Relaxed structures: Ta3VO10

Biaxial strain was applied to Ta3VO10 in the (001) plane. Positive strain is tensile. Indices refer to the conventional cell of the ordered crystal (Pm). The atoms and the rest of the lattice relaxed, so that the only stress is the imposed one.

Ta3VO10 (Pm), -0.8% biaxial strain in the (001) plane, relaxed in r2SCAN (VASP):
{"group": "Pm", "cell": {"a": 3.865, "b": 3.76, "c": 12.812, "beta": 90.32}, "sites": [["O", "1a", 0.0067, 0, 0.6769], ["O", "1a", 0.482, 0, 0.8483], ["O", "1a", 0.4946, 0, 0.1489], ["O", "1a", 0.9911, 0, 0.9955], ["O", "1a", 0.9972, 0, 0.3186], ["O", "1b", 0.0022, 0.5, 0.5115], ["O", "1b", 0.4979, 0.5, 0.363], ["O", "1b", 0.4998, 0.5, 0.6503], ["O", "1b", 0.9942, 0.5, 0.8038], ["O", "1b", 0.9952, 0.5, 0.1891], ["Ta", "1a", 0.9618, 0, 0.8447], ["Ta", "1a", 0.9952, 0, 0.1423], ["Ta", "1b", 0.9975, 0.5, 0.3612], ["V", "1b", 0.0845, 0.5, 0.6459]]}

Ta3VO10 (Pm), -0.8% biaxial strain in the (001) plane, relaxed in PBE (VASP):
{"group": "Pm", "cell": {"a": 3.899, "b": 3.788, "c": 12.908, "beta": 90.2}, "sites": [["O", "1a", 0.0048, 0, 0.6774], ["O", "1a", 0.4818, 0, 0.8492], ["O", "1a", 0.491, 0, 0.1482], ["O", "1a", 0.9895, 0, 0.9957], ["O", "1a", 0.9986, 0, 0.3189], ["O", "1b", 0.003, 0.5, 0.5112], ["O", "1b", 0.496, 0.5, 0.6493], ["O", "1b", 0.5042, 0.5, 0.3636], ["O", "1b", 0.993, 0.5, 0.8046], ["O", "1b", 0.9966, 0.5, 0.189], ["Ta", "1a", 0.9601, 0, 0.8448], ["Ta", "1a", 0.9799, 0, 0.1421], ["Ta", "1b", 0.0186, 0.5, 0.3607], ["V", "1b", 0.083, 0.5, 0.6454]]}

Ta3VO10 (Pm), +0.8% biaxial strain in the (001) plane, relaxed in r2SCAN (VASP):
{"group": "Pm", "cell": {"a": 3.927, "b": 3.821, "c": 12.628, "beta": 90.53}, "sites": [["O", "1a", 0.0097, 0, 0.6765], ["O", "1a", 0.4827, 0, 0.8461], ["O", "1a", 0.5078, 0, 0.1499], ["O", "1a", 0.9949, 0, 0.3203], ["O", "1a", 0.9979, 0, 0.9959], ["O", "1b", 0.4873, 0.5, 0.3604], ["O", "1b", 0.4956, 0.5, 0.6509], ["O", "1b", 0.9937, 0.5, 0.8055], ["O", "1b", 0.9992, 0.5, 0.5115], ["O", "1b", 0.9997, 0.5, 0.188], ["Ta", "1a", 0.0368, 0, 0.1445], ["Ta", "1a", 0.9496, 0, 0.8435], ["Ta", "1b", 0.9572, 0.5, 0.3595], ["V", "1b", 0.0878, 0.5, 0.6475]]}

Ta3VO10 (Pm), +0.8% biaxial strain in the (001) plane, relaxed in PBE (VASP):
{"group": "Pm", "cell": {"a": 3.961, "b": 3.849, "c": 12.724, "beta": 90.5}, "sites": [["O", "1a", 0.0092, 0, 0.677], ["O", "1a", 0.4852, 0, 0.8469], ["O", "1a", 0.5067, 0, 0.1492], ["O", "1a", 0.9946, 0, 0.3206], ["O", "1a", 0.9985, 0, 0.9961], ["O", "1b", 0.4883, 0.5, 0.361], ["O", "1b", 0.493, 0.5, 0.6497], ["O", "1b", 0.9942, 0.5, 0.8061], ["O", "1b", 0.9991, 0.5, 0.5112], ["O", "1b", 0.9995, 0.5, 0.188], ["Ta", "1a", 0.038, 0, 0.1443], ["Ta", "1a", 0.9504, 0, 0.8436], ["Ta", "1b", 0.9559, 0.5, 0.3592], ["V", "1b", 0.0875, 0.5, 0.647]]}

Ta3VO10 (Pm), +1.6% biaxial strain in the (001) plane, relaxed in r2SCAN (VASP):
{"group": "Pm", "cell": {"a": 3.958, "b": 3.851, "c": 12.543, "beta": 90.53}, "sites": [["O", "1a", 0.0124, 0, 0.6763], ["O", "1a", 0.4837, 0, 0.8453], ["O", "1a", 0.5094, 0, 0.1504], ["O", "1a", 0.9925, 0, 0.3211], ["O", "1a", 0.9995, 0, 0.9961], ["O", "1b", 0.0015, 0.5, 0.1875], ["O", "1b", 0.4855, 0.5, 0.3595], ["O", "1b", 0.4947, 0.5, 0.651], ["O", "1b", 0.9932, 0.5, 0.8062], ["O", "1b", 0.9987, 0.5, 0.5115], ["Ta", "1a", 0.0454, 0, 0.1455], ["Ta", "1a", 0.9447, 0, 0.8428], ["Ta", "1b", 0.9484, 0.5, 0.3587], ["V", "1b", 0.0906, 0.5, 0.6481]]}

Ta3VO10 (Pm), +1.6% biaxial strain in the (001) plane, relaxed in PBE (VASP):
{"group": "Pm", "cell": {"a": 3.993, "b": 3.879, "c": 12.64, "beta": 90.48}, "sites": [["O", "1a", 0.0114, 0, 0.6768], ["O", "1a", 0.4861, 0, 0.8461], ["O", "1a", 0.5079, 0, 0.1498], ["O", "1a", 0.9927, 0, 0.3212], ["O", "1a", 0.9999, 0, 0.9963], ["O", "1b", 0.0015, 0.5, 0.1875], ["O", "1b", 0.4875, 0.5, 0.3601], ["O", "1b", 0.4914, 0.5, 0.6499], ["O", "1b", 0.9932, 0.5, 0.8068], ["O", "1b", 0.9987, 0.5, 0.5112], ["Ta", "1a", 0.0459, 0, 0.1453], ["Ta", "1a", 0.9455, 0, 0.843], ["Ta", "1b", 0.9485, 0.5, 0.3584], ["V", "1b", 0.0897, 0.5, 0.6477]]}

Ta3VO10 (Pm), +1.6% biaxial strain in the (001) plane, other dimensions held, relaxed in r2SCAN (VASP):
{"group": "Pm", "cell": {"a": 3.958, "b": 3.851, "c": 12.717, "beta": 90.51}, "sites": [["O", "1a", 0.0092, 0, 0.6777], ["O", "1a", 0.4867, 0, 0.8462], ["O", "1a", 0.5057, 0, 0.1497], ["O", "1a", 0.9951, 0, 0.3204], ["O", "1a", 0.9988, 0, 0.9963], ["O", "1b", 0.0001, 0.5, 0.1882], ["O", "1b", 0.4904, 0.5, 0.6505], ["O", "1b", 0.4905, 0.5, 0.3601], ["O", "1b", 0.9937, 0.5, 0.8056], ["O", "1b", 0.9996, 0.5, 0.5112], ["Ta", "1a", 0.0399, 0, 0.1444], ["Ta", "1a", 0.9494, 0, 0.8436], ["Ta", "1b", 0.955, 0.5, 0.3591], ["V", "1b", 0.086, 0.5, 0.6472]]}

Ta3VO10 (Pm), +1.6% biaxial strain in the (001) plane, other dimensions held, relaxed in PBE (VASP):
{"group": "Pm", "cell": {"a": 3.993, "b": 3.879, "c": 12.812, "beta": 90.49}, "sites": [["O", "1a", 0.0086, 0, 0.6781], ["O", "1a", 0.4892, 0, 0.847], ["O", "1a", 0.5044, 0, 0.1491], ["O", "1a", 0.9948, 0, 0.3206], ["O", "1a", 0.9995, 0, 0.9965], ["O", "1b", 0.4877, 0.5, 0.6494], ["O", "1b", 0.4916, 0.5, 0.3607], ["O", "1b", 0.9942, 0.5, 0.8063], ["O", "1b", 0.9995, 0.5, 0.5109], ["O", "1b", 0, 0.5, 0.1882], ["Ta", "1a", 0.0409, 0, 0.1442], ["Ta", "1a", 0.95, 0, 0.8437], ["Ta", "1b", 0.9539, 0.5, 0.3587], ["V", "1b", 0.0857, 0.5, 0.6466]]}
